Computed properties of YHf4Ni5 (P4/mmm)

This crystal was modelled from YHf4Co5 (P4/mmm) by replacing Co by Ni.

How was it computed?
VASP relaxed the cell in r2SCAN, with PBE PAW potentials (Ni, Y_sv, Hf_pv), a 500 eV cutoff, Gaussian smearing of 0.1 eV. A copy was also relaxed with PBEsol (VASP) and the machine-learned potential PET-OMat-S.

Computing times, on virtual CPUs of a shared Intel Xeon server
Method | k-points | One run
r2SCAN (VASP) | 10×10×2 | 4 min on 16 CPUs
PBEsol (VASP) | 10×10×2 | 88 s on 8 CPUs
MVS (VASP) | 10×10×2 | 5.3 min on 6 CPUs
r2SCAN+rVV10 (VASP) | 10×10×2 | 11 min on 8 CPUs
PET-OMat-S | n/a | under 1 s on 1 CPU
One run is the wall time to compute the 10-atom cell from scratch, at fixed geometry with those k-points, plus any analysis of its bands, orbitals and charges, which differs between methods.

A machine-learned potential finds that this structure, once disturbed, distorts and gains at least 7 meV per atom. The properties listed below are for a state with no moment on Ni. Optical values are for the mean permittivity over polarisations, from direct transitions, broadened by 0.1 eV or more, and lack excitons, local fields and phonons. They have a k-mesh of their own (14×14×4), which can leave them a few per cent off. Free electrons have Gaussian fillings of 0.2 eV here, and an assumed damping of 0.1 eV. In tests on known metals, the reflectance of orange or red light was typically 5 points off, but up to 30 in coloured ones such as copper and gold. In tests on known crystals, the index and extinction at 193 nm were typically 0.1 off, and at times 0.6.

Where are the atoms?
The crystal is tetragonal (P4/mmm). Its primitive cell in POSCAR format:
YHf4Ni5
1.0
3.1896 0 0
0 3.1896 0
0 0 16.1132
Ni Y Hf
5 1 4
Direct
0.5 0.5 0.5
0.5 0.5 0.1259
0.5 0.5 0.8741
0.5 0.5 0.3052
0.5 0.5 0.6948
0 0 0
0 0 0.2072
0 0 0.7928
0 0 0.4034
0 0 0.5966

What does the calculation predict?
Property | r2SCAN | PBEsol | PET-OMat-S
Formation energy (eV/atom) | −0.414 | −0.432 | −0.429
Volume per atom (Å³) | 16.39 | 16.05 | 16.67
Reflectance at 589 nm (%) | 42.3 | 45.8 | n/a
Refractive index at 589 nm | 2.38 | 2.59 | n/a
Extinction coefficient at 193 nm | 2.41 | 2.42 | n/a
Bulk modulus (GPa) | n/a | n/a | 128

It has no band gap in r2SCAN, and the states at the Fermi level are mainly Ni d and Hf d. In GPAW, PBEsol gives a refractive index at 589 nm of 2.34 (while in VASP it gives 2.59).

What is known of its stability?
At 0 K, PET-OMat-S finds it unstable, with imaginary vibration in a supercell of 40 atoms (down to 78i cm⁻¹).